Relaxed structures: Na2Ge2Se5

A uniaxial stress strained Na2Ge2Se5 along [010]. Positive strain is tensile. The atoms and the rest of the lattice relaxed, so that the only stress is the imposed one.

Na2Ge2Se5 (Cmcm), -0.8% uniaxial strain along [010], relaxed in PBEsol (GPAW):
{"group": "Cmcm", "cell": {"a": 13.376, "b": 13.268, "c": 10.99}, "sites": [["Ge", "8f", 0, 0.2573, 0.0776], ["Ge", "8g", 0.1391, 0.4605, 0.25], ["Na", "8e", 0.1447, 0, 0], ["Na", "8g", 0.1772, 0.2419, 0.75], ["Se", "4c", 0, 0.149, 0.25], ["Se", "4c", 0, 0.4299, 0.75], ["Se", "8f", 0, 0.1549, 0.5917], ["Se", "8g", 0.216, 0.0548, 0.25], ["Se", "16h", 0.1486, 0.3566, 0.072]]}

Na2Ge2Se5 (Cmcm), -1.6% uniaxial strain along [010], relaxed in PBEsol (GPAW):
{"group": "Cmcm", "cell": {"a": 13.436, "b": 13.161, "c": 10.997}, "sites": [["Ge", "8f", 0, 0.2562, 0.0778], ["Ge", "8g", 0.1384, 0.4608, 0.25], ["Na", "8e", 0.1455, 0, 0], ["Na", "8g", 0.1768, 0.2405, 0.75], ["Se", "4c", 0, 0.1467, 0.25], ["Se", "4c", 0, 0.4286, 0.75], ["Se", "8f", 0, 0.1537, 0.592], ["Se", "8g", 0.2167, 0.0549, 0.25], ["Se", "16h", 0.1479, 0.3563, 0.0721]]}

Na2Ge2Se5 (Cmcm), -2.4% uniaxial strain along [010], relaxed in PBEsol (GPAW):
{"group": "Cmcm", "cell": {"a": 13.496, "b": 13.054, "c": 11.004}, "sites": [["Ge", "8f", 0, 0.2551, 0.0779], ["Ge", "8g", 0.1377, 0.4611, 0.25], ["Na", "8e", 0.1463, 0, 0], ["Na", "8g", 0.1765, 0.2388, 0.75], ["Se", "4c", 0, 0.1445, 0.25], ["Se", "4c", 0, 0.4272, 0.75], ["Se", "8f", 0, 0.1525, 0.5924], ["Se", "8g", 0.2175, 0.0551, 0.25], ["Se", "16h", 0.1472, 0.356, 0.0721]]}

Na2Ge2Se5 (Cmcm), -2.4% uniaxial strain along [010], other dimensions held, relaxed in PBEsol (GPAW):
{"group": "Cmcm", "cell": {"a": 13.317, "b": 13.054, "c": 10.984}, "sites": [["Ge", "8f", 0, 0.2564, 0.077], ["Ge", "8g", 0.1391, 0.4618, 0.25], ["Na", "8e", 0.1465, 0, 0], ["Na", "8g", 0.1771, 0.2392, 0.75], ["Se", "4c", 0, 0.1469, 0.25], ["Se", "4c", 0, 0.4264, 0.75], ["Se", "8f", 0, 0.1529, 0.5927], ["Se", "8g", 0.2148, 0.0564, 0.25], ["Se", "16h", 0.1492, 0.3569, 0.0716]]}
